Tetragonal Co2RuPtCu4 from first principles

Co2RuPtCu4 was derived from CoNiCu2 (P4mm; itself made from Ni by substitution) by making a 1 + 1 superlattice of Ni and Pt (001) planes, then replacing Ni by Ru.

How was it computed?
PBE: plane-wave DFT (GPAW), gave the structure
SevenNet-0: machine-learned potential, relaxed for itself
LDA: plane-wave DFT (VASP), at the PBE geometry

Computing times, on virtual CPUs of a shared server
Method | k-points | One run
PBE (GPAW) | 14×14×3 | 7 min on 8 CPUs
LDA (VASP) | 14×14×3 | not given
SevenNet-0 | n/a | under 1 s on 1 CPU
One run is the wall time to compute the 8-atom cell from scratch, at fixed geometry with those k-points, plus any analysis of its bands, orbitals and charges, which differs between methods.

The density of states is a broadened average over interpolated bands, and can be 20% or more from the value at the Fermi level itself. The spins were started parallel, and another order may lie lower.

Where are the atoms?
The crystal is tetragonal (P4mm). Its primitive cell in extended XYZ format, in Å:
8
Lattice="2.6542 0 0 0 2.6542 0 0 0 14.1956" pbc="T T T"
Co 1.327 1.327 1.856
Co 1.327 1.327 8.835
Pt 0 0 0.04
Ru 0 0 7.219
Cu 1.327 1.327 5.301
Cu 1.327 1.327 12.292
Cu 0 0 3.576
Cu 0 0 10.565

What does the calculation predict?
Property | PBE | SevenNet-0 | LDA
Formation energy (eV/atom) | 0.080 | 0.076 | n/a
Spin moment per atom (μB) | 0.29 | n/a | 0.21
Volume per atom (Å³) | 12.50 | 12.39 | n/a
Bulk modulus (GPa) | n/a | 168 | n/a
Density of states at E_F (states/eV per atom) | 0.76 | n/a | 0.80

It has no band gap in PBE.

What is known of its stability?
At 0 K, SevenNet-0 finds no imaginary vibration at the zone centre. In PBE it is unstable against its elements.